Relaxed structures: Ta2O5

A uniaxial stress strained Ta2O5 along [010]. Positive strain is tensile. The atoms and the rest of the lattice relaxed, so that the only stress is the imposed one.

Ta2O5 (Pmmn), relaxed in GAM (VASP):
{"group": "Pmmn", "origin": 2, "cell": {"a": 3.828, "b": 13.066, "c": 3.981}, "sites": [["O", "2a", 0.25, 0.25, 0.0118], ["O", "4e", 0.25, 0.1036, 0.5113], ["O", "4e", 0.25, 0.5656, 0.9945], ["Ta", "4e", 0.25, 0.1053, 0.063]]}

Ta2O5 (Pmmn), -3% uniaxial strain along [010], relaxed in r2SCAN (our DFT code):
{"group": "Pmmn", "origin": 2, "cell": {"a": 3.887, "b": 12.613, "c": 3.906}, "sites": [["O", "2a", 0.25, 0.25, 0.0099], ["O", "4e", 0.25, 0.0986, 0.5193], ["O", "4e", 0.25, 0.5674, 0.9915], ["Ta", "4e", 0.25, 0.1016, 0.0517]]}

Ta2O5 (Pmmn), -3% uniaxial strain along [010], relaxed in PBEsol (our DFT code):
{"group": "Pmmn", "origin": 2, "cell": {"a": 3.891, "b": 12.603, "c": 3.896}, "sites": [["O", "2a", 0.25, 0.25, 0.009], ["O", "4e", 0.25, 0.0982, 0.5183], ["O", "4e", 0.25, 0.5677, 0.9923], ["Ta", "4e", 0.25, 0.1013, 0.0458]]}

Ta2O5 (Pmmn), -3% uniaxial strain along [010], relaxed in GAM (VASP):
{"group": "Pmmn", "origin": 2, "cell": {"a": 3.879, "b": 12.672, "c": 4.018}, "sites": [["O", "2a", 0.25, 0.25, 0.0125], ["O", "4e", 0.25, 0.1017, 0.5167], ["O", "4e", 0.25, 0.5672, 0.9888], ["Ta", "4e", 0.25, 0.1028, 0.0754]]}

Ta2O5 (Pmmn), -1.5% uniaxial strain along [010], relaxed in r2SCAN (our DFT code):
{"group": "Pmmn", "origin": 2, "cell": {"a": 3.863, "b": 12.808, "c": 3.89}, "sites": [["O", "2a", 0.25, 0.25, 0.0082], ["O", "4e", 0.25, 0.0996, 0.514], ["O", "4e", 0.25, 0.5661, 0.9948], ["Ta", "4e", 0.25, 0.1028, 0.0405]]}

Ta2O5 (Pmmn), -1.5% uniaxial strain along [010], relaxed in PBEsol (our DFT code):
{"group": "Pmmn", "origin": 2, "cell": {"a": 3.866, "b": 12.798, "c": 3.881}, "sites": [["O", "2a", 0.25, 0.25, 0.007], ["O", "4e", 0.25, 0.0993, 0.5126], ["O", "4e", 0.25, 0.5662, 0.9955], ["Ta", "4e", 0.25, 0.1025, 0.0338]]}

Ta2O5 (Pmmn), -1.5% uniaxial strain along [010], relaxed in GAM (VASP):
{"group": "Pmmn", "origin": 2, "cell": {"a": 3.853, "b": 12.868, "c": 4.0}, "sites": [["O", "2a", 0.25, 0.25, 0.0128], ["O", "4e", 0.25, 0.1027, 0.5143], ["O", "4e", 0.25, 0.5662, 0.9914], ["Ta", "4e", 0.25, 0.104, 0.0697]]}

Ta2O5 (Pmmn), +1.5% uniaxial strain along [010], relaxed in r2SCAN (our DFT code):
{"group": "Pmmn", "origin": 2, "cell": {"a": 3.809, "b": 13.198, "c": 3.865}, "sites": [["O", "2a", 0.25, 0.25, 0.0038], ["O", "4e", 0.25, 0.102, 0.5051], ["O", "4e", 0.25, 0.5639, 0.9991], ["Ta", "4e", 0.25, 0.1054, 0.0177]]}

Ta2O5 (Pmmn), +1.5% uniaxial strain along [010], relaxed in GAM (VASP):
{"group": "Pmmn", "origin": 2, "cell": {"a": 3.801, "b": 13.26, "c": 3.968}, "sites": [["O", "2a", 0.25, 0.25, 0.0101], ["O", "4e", 0.25, 0.1048, 0.5076], ["O", "4e", 0.25, 0.5652, 0.9978], ["Ta", "4e", 0.25, 0.1066, 0.0568]]}

Ta2O5 (Pmmn), +3% uniaxial strain along [010], relaxed in r2SCAN (our DFT code) (doubtful: two programs disagree under PBEsol):
{"group": "Pmmn", "origin": 2, "cell": {"a": 3.78, "b": 13.394, "c": 3.857}, "sites": [["O", "2a", 0.25, 0.25, 0], ["O", "4e", 0.25, 0.1035, 0.4999], ["O", "4e", 0.25, 0.5632, 0], ["Ta", "4e", 0.25, 0.1067, 0.9997]]}

Ta2O5 (Pmmn), +3% uniaxial strain along [010], relaxed in PBEsol (VASP) (doubtful: two programs disagree under PBEsol):
{"group": "Pmmn", "origin": 2, "cell": {"a": 3.781, "b": 13.405, "c": 3.865}, "sites": [["O", "2a", 0.25, 0.25, 0.0001], ["O", "4e", 0.25, 0.1038, 0.5001], ["O", "4e", 0.25, 0.5625, 0], ["Ta", "4e", 0.25, 0.1064, 0.0002]]}

Ta2O5 (Pmmn), +3% uniaxial strain along [010], other dimensions held, relaxed in r2SCAN (our DFT code):
{"group": "Pmmn", "origin": 2, "cell": {"a": 3.836, "b": 13.394, "c": 3.876}, "sites": [["O", "2a", 0.25, 0.25, 0], ["O", "4e", 0.25, 0.1027, 0.5], ["O", "4e", 0.25, 0.5639, 0], ["Ta", "4e", 0.25, 0.106, 0.0002]]}

Ta2O5 (Pmmn), +3% uniaxial strain along [010], other dimensions held, relaxed in PBEsol (our DFT code):
{"group": "Pmmn", "origin": 2, "cell": {"a": 3.838, "b": 13.383, "c": 3.869}, "sites": [["O", "2a", 0.25, 0.25, 0], ["O", "4e", 0.25, 0.1026, 0.5], ["O", "4e", 0.25, 0.5636, 0], ["Ta", "4e", 0.25, 0.1057, 0.0001]]}
